Relaxed structures: AgCuNiSn

Biaxial strain was applied to AgCuNiSn in the (001) plane. Positive strain is tensile. The atoms and the rest of the lattice relaxed, so that the only stress is the imposed one.

AgCuNiSn (F-43m), +0.5% biaxial strain in the (001) plane, relaxed in PBE (Quantum ESPRESSO) (doubtful):
{"group": "I-4m2", "cell": {"a": 4.455, "c": 6.216}, "sites": [["Ag", "2b", 0, 0, 0.5], ["Cu", "2d", 0, 0.5, 0.75], ["Ni", "2c", 0, 0.5, 0.25], ["Sn", "2a", 0, 0, 0]]}

AgCuNiSn (F-43m), +1% biaxial strain in the (001) plane, relaxed in PBE (Quantum ESPRESSO) (doubtful):
{"group": "I-4m2", "cell": {"a": 4.477, "c": 6.162}, "sites": [["Ag", "2b", 0, 0, 0.5], ["Cu", "2d", 0, 0.5, 0.75], ["Ni", "2c", 0, 0.5, 0.25], ["Sn", "2a", 0, 0, 0]]}

AgCuNiSn (F-43m), +1.5% biaxial strain in the (001) plane, relaxed in PBE (Quantum ESPRESSO) (doubtful):
{"group": "I-4m2", "cell": {"a": 4.499, "c": 6.11}, "sites": [["Ag", "2b", 0, 0, 0.5], ["Cu", "2d", 0, 0.5, 0.75], ["Ni", "2c", 0, 0.5, 0.25], ["Sn", "2a", 0, 0, 0]]}

AgCuNiSn (F-43m), +1.5% biaxial strain in the (001) plane, other dimensions held, relaxed in PBE (Quantum ESPRESSO) (doubtful):
{"group": "I-4m2", "cell": {"a": 4.499, "c": 6.269}, "sites": [["Ag", "2b", 0, 0, 0.5], ["Cu", "2d", 0, 0.5, 0.75], ["Ni", "2c", 0, 0.5, 0.25], ["Sn", "2a", 0, 0, 0]]}
